Relaxed structures: BaHfSbBi

In BaHfSbBi, every Sb atom was replaced by P or As. Each began in the structure of BaHfSbBi, and the atoms and the lattice relaxed within its symmetry.

BaHfAsBi (R3m), held on the lattice of BaHfSbBi, relaxed in PBE (VASP):
{"group": "R3m", "cell": {"a": 4.413, "c": 23.883}, "sites": [["As", "3a", 0, 0, 0.0198], ["Ba", "3a", 0, 0, 0.2575], ["Bi", "3a", 0, 0, 0.4818], ["Hf", "3a", 0, 0, 0.7409]]}
